FeZnPBr (Pm)

This crystal was built from MnZnPBr (R3m; itself made from MnSe by substitution) by replacing Mn by Fe.

The geometry is from PBE (VASP, 450 eV cutoff) under symmetry constraints.

Computing times, on virtual CPUs of a shared server
Method | k-points | One run
PBE (VASP) | 12×7×7 | 4.7 min on 8 CPUs
One run is the wall time to compute the 8-atom cell from scratch, at fixed geometry with those k-points, plus any analysis of its bands, orbitals and charges, which differs between methods.

To within 0.02 Å, the relaxed crystal has the higher symmetry Cm. A machine-learned potential finds that this structure, once disturbed, distorts and gains at least 7 meV per atom. In a test of crystals so near a higher symmetry, about one in twenty had stopped over 1 meV per atom short of its minimum. The density of states is a broadened average over interpolated bands, and can be 20% or more from the value at the Fermi level itself. The formation energy's elemental references include the Br2 molecule and orthorhombic P. Bulk FeZnPBr was computed with one antiparallel order, which can lower its symmetry. At its relaxed geometry under PBE, the parallel order ends about 105 meV per magnetic atom higher, and no other order was tried.

Property | PBE
Formation energy (eV/atom) | −0.097
Volume per atom (Å³) | 18.74
Density of states at E_F (states/eV per atom) | 0.61

It has no band gap in PBE, and the states at the Fermi level are mainly Fe d. The machine-learned potential PET-OMat-S has no result, as it relaxes the parent to another structure.

{"space_group": "Pm (No. 6)", "abc_angstrom": [6.915, 3.448, 7.137], "angles": [90, 118.24, 90], "sites": [["P", "1a", 0.2584, 0, 0.7729], ["Fe", "1a", 0.02, 0, 0.9128], ["Zn", "1b", 0.9676, 0.5, 0.5753], ["Br", "1a", 0.7541, 0, 0.2391], ["P", "1b", 0.7584, 0.5, 0.7729], ["Fe", "1b", 0.5199, 0.5, 0.9128], ["Zn", "1a", 0.4676, 0, 0.5753], ["Br", "1b", 0.2539, 0.5, 0.239]]}